Relaxed structures: TiAl

A uniaxial stress strained TiAl along [110]. Positive strain is tensile. The atoms and the rest of the lattice relaxed, so that the only stress is the imposed one.

TiAl (P4/mmm), +0.75% uniaxial strain along [110], relaxed in r2SCAN (VASP):
{"group": "Cmmm", "cell": {"a": 3.972, "b": 4.011, "c": 4.044}, "sites": [["Al", "2a", 0, 0, 0], ["Ti", "2c", 0, 0.5, 0.5]]}

TiAl (P4/mmm), +0.75% uniaxial strain along [110], relaxed in PBEsol (VASP):
{"group": "Cmmm", "cell": {"a": 3.945, "b": 3.985, "c": 4.021}, "sites": [["Al", "2a", 0, 0, 0], ["Ti", "2c", 0, 0.5, 0.5]]}

TiAl (P4/mmm), +0.75% uniaxial strain along [110], relaxed in r2SCAN+rVV10 (VASP):
{"group": "Cmmm", "cell": {"a": 3.964, "b": 4.003, "c": 4.04}, "sites": [["Al", "2a", 0, 0, 0], ["Ti", "2c", 0, 0.5, 0.5]]}

TiAl (P4/mmm), +0.75% uniaxial strain along [110], relaxed in LDA (SIESTA):
{"group": "Cmmm", "cell": {"a": 3.9, "b": 3.943, "c": 4.005}, "sites": [["Al", "2a", 0, 0, 0], ["Ti", "2c", 0, 0.5, 0.5]]}

TiAl (P4/mmm), +1.5% uniaxial strain along [110], relaxed in r2SCAN (VASP):
{"group": "Cmmm", "cell": {"a": 3.963, "b": 4.04, "c": 4.035}, "sites": [["Al", "2a", 0, 0, 0], ["Ti", "2c", 0, 0.5, 0.5]]}

TiAl (P4/mmm), +1.5% uniaxial strain along [110], relaxed in PBEsol (VASP):
{"group": "Cmmm", "cell": {"a": 3.935, "b": 4.014, "c": 4.012}, "sites": [["Al", "2a", 0, 0, 0], ["Ti", "2c", 0, 0.5, 0.5]]}

TiAl (P4/mmm), +1.5% uniaxial strain along [110], relaxed in r2SCAN+rVV10 (VASP):
{"group": "Cmmm", "cell": {"a": 3.955, "b": 4.033, "c": 4.031}, "sites": [["Al", "2a", 0, 0, 0], ["Ti", "2c", 0, 0.5, 0.5]]}

TiAl (P4/mmm), +1.5% uniaxial strain along [110], relaxed in LDA (SIESTA):
{"group": "Cmmm", "cell": {"a": 3.887, "b": 3.973, "c": 3.999}, "sites": [["Al", "2a", 0, 0, 0], ["Ti", "2c", 0, 0.5, 0.5]]}

TiAl (P4/mmm), +2.25% uniaxial strain along [110], relaxed in r2SCAN (VASP):
{"group": "Cmmm", "cell": {"a": 3.953, "b": 4.07, "c": 4.027}, "sites": [["Al", "2a", 0, 0, 0], ["Ti", "2c", 0, 0.5, 0.5]]}

TiAl (P4/mmm), +2.25% uniaxial strain along [110], relaxed in PBEsol (VASP):
{"group": "Cmmm", "cell": {"a": 3.925, "b": 4.044, "c": 4.004}, "sites": [["Al", "2a", 0, 0, 0], ["Ti", "2c", 0, 0.5, 0.5]]}

TiAl (P4/mmm), +2.25% uniaxial strain along [110], relaxed in LDA (GPAW):
{"group": "Cmmm", "cell": {"a": 3.885, "b": 4.003, "c": 3.966}, "sites": [["Al", "2a", 0, 0, 0], ["Ti", "2c", 0, 0.5, 0.5]]}

TiAl (P4/mmm), +2.25% uniaxial strain along [110], relaxed in r2SCAN+rVV10 (VASP):
{"group": "Cmmm", "cell": {"a": 3.946, "b": 4.063, "c": 4.023}, "sites": [["Al", "2a", 0, 0, 0], ["Ti", "2c", 0, 0.5, 0.5]]}

TiAl (P4/mmm), +2.25% uniaxial strain along [110], other dimensions held, relaxed in r2SCAN (VASP):
{"group": "Cmmm", "cell": {"a": 3.981, "b": 4.07, "c": 4.054}, "sites": [["Al", "2a", 0, 0, 0], ["Ti", "2c", 0, 0.5, 0.5]]}

TiAl (P4/mmm), +2.25% uniaxial strain along [110], other dimensions held, relaxed in PBEsol (VASP):
{"group": "Cmmm", "cell": {"a": 3.955, "b": 4.044, "c": 4.031}, "sites": [["Al", "2a", 0, 0, 0], ["Ti", "2c", 0, 0.5, 0.5]]}

TiAl (P4/mmm), +2.25% uniaxial strain along [110], other dimensions held, relaxed in r2SCAN+rVV10 (VASP):
{"group": "Cmmm", "cell": {"a": 3.974, "b": 4.063, "c": 4.048}, "sites": [["Al", "2a", 0, 0, 0], ["Ti", "2c", 0, 0.5, 0.5]]}

TiAl (P4/mmm), +2.25% uniaxial strain along [110], other dimensions held, relaxed in LDA (SIESTA):
{"group": "Cmmm", "cell": {"a": 3.914, "b": 4.002, "c": 4.013}, "sites": [["Al", "2a", 0, 0, 0], ["Ti", "2c", 0, 0.5, 0.5]]}
